Relaxed structures: YSc2In2N5

One point defect at a time was put into YSc2In2N5: N vacancy (next to 1 In, 3 Sc and 2 Y); N vacancy (next to 3 In and 3 Sc); Sc vacancy (site 2 of 2). The perfect cell has 30 atoms. Its lattice was held, and the atoms relaxed.

YSc2In2N5 (Cm), relaxed in PBEsol (VASP):
{"group": "Cm", "cell": {"a": 10.823, "b": 3.279, "c": 7.969, "beta": 118.83}, "sites": [["In", "2a", 0.0032, 0, 0.0101], ["In", "2a", 0.2008, 0, 0.7985], ["N", "2a", 0.1057, 0.5, 0.9093], ["N", "2a", 0.2014, 0, 0.3018], ["N", "2a", 0.294, 0.5, 0.6963], ["N", "2a", 0.3997, 0, 0.1095], ["N", "2a", 0.4971, 0.5, 0.4817], ["Sc", "2a", 0.0962, 0.5, 0.3924], ["Sc", "2a", 0.3003, 0.5, 0.1975], ["Y", "2a", 0.4016, 0, 0.6027]]}

A neutral N vacancy (next to 1 In, 3 Sc and 2 Y) in YSc2In2N5 (Cm), 30-atom cell, relaxed in PBEsol (VASP):
29
Lattice="5.4113 -4.9179 0.036 5.4113 4.9179 0.036 -3.8892 0 6.9552" pbc="T T T"
N 3.939 -0.046 0.63
N 3.939 3.325 0.63
N 3.922 -3.279 0.668
In 2.459 -1.633 1.421
In 7.871 -0.007 1.457
In 2.51 1.639 1.595
N 1.026 -0.023 2.129
N 6.457 1.639 2.139
N 6.437 -1.616 2.165
Y 4.917 -3.279 2.843
Y 4.945 -0.037 2.76
Y 4.945 3.316 2.76
N 3.415 -1.623 3.625
N 3.415 4.902 3.625
Sc 1.995 -3.279 4.226
Sc 1.924 -0.105 4.274
Sc 1.924 3.384 4.274
N 0.492 -1.661 4.857
N 5.903 0.022 4.893
N 0.519 1.639 4.859
Sc 4.446 -1.64 5.625
Sc -0.965 0.001 5.589
Sc 4.558 1.639 5.757
N 3.029 0.03 6.183
N 3.029 3.249 6.183
N 3.033 -3.279 6.283
In 1.569 -1.648 6.932
In -3.843 0.008 6.896
In 1.518 1.639 6.889

A neutral N vacancy (next to 3 In and 3 Sc) in YSc2In2N5 (Cm), 30-atom cell, relaxed in PBEsol (VASP):
29
Lattice="5.4113 -4.9179 0.036 5.4113 4.9179 0.036 -3.8892 0 6.9552" pbc="T T T"
N 3.902 -3.277 0.649
N 3.902 3.277 0.649
N 3.879 0 0.691
In 2.447 -1.64 1.406
In 2.447 1.64 1.406
In 7.862 0 1.491
N 6.469 -1.645 2.178
N 1.044 0 2.157
N 6.469 1.645 2.178
Y 4.891 -3.269 2.783
Y 4.891 3.269 2.783
Y 4.901 0 2.869
N -1.987 0 3.59
N 3.427 -1.632 3.696
N 3.427 1.632 3.696
Sc 1.924 0 4.118
Sc 2.017 -3.268 4.252
Sc 2.017 3.268 4.252
N 0.499 -1.619 4.878
N 5.891 0 4.948
N 0.499 1.619 4.878
Sc 4.56 -1.756 5.604
Sc -0.954 0 5.572
Sc 4.56 1.756 5.604
N 3.019 -3.276 6.256
N 3.019 3.276 6.256
In 1.593 -1.56 6.911
In 6.925 0 6.942
In 1.593 1.56 6.911

A neutral Sc vacancy (site 2 of 2) in YSc2In2N5 (Cm), 30-atom cell, spin-polarized, relaxed in PBEsol (VASP):
29
Lattice="5.4113 -4.9179 0.036 5.4113 4.9179 0.036 -3.8892 0 6.9552" pbc="T T T"
N 3.917 -3.281 0.651
N 3.917 0.003 0.651
N 3.967 3.279 0.785
In 2.427 -1.639 1.372
In 7.853 -0.009 1.409
In 2.442 1.648 1.373
N 1.034 0.006 2.129
N 6.476 -1.639 2.189
N 6.446 1.633 2.165
Y 4.928 -3.262 2.846
Y 4.928 -0.017 2.846
Y 4.939 3.279 2.868
N 3.326 -1.639 3.437
N -1.96 0.013 3.626
N 3.452 1.627 3.662
Sc 2.052 -3.256 4.269
Sc 2.052 -0.023 4.269
Sc 1.967 3.279 4.285
N 6.041 0.128 4.846
N 0.63 1.511 4.81
N 0.541 -1.639 4.901
Sc -0.942 0.064 5.609
Sc 4.469 1.575 5.645
N 3.022 3.279 6.229
N 2.939 -3.394 6.309
N 2.939 0.115 6.309
In 1.622 -1.639 6.896
In 6.853 -0.04 6.929
In 1.442 1.68 6.893
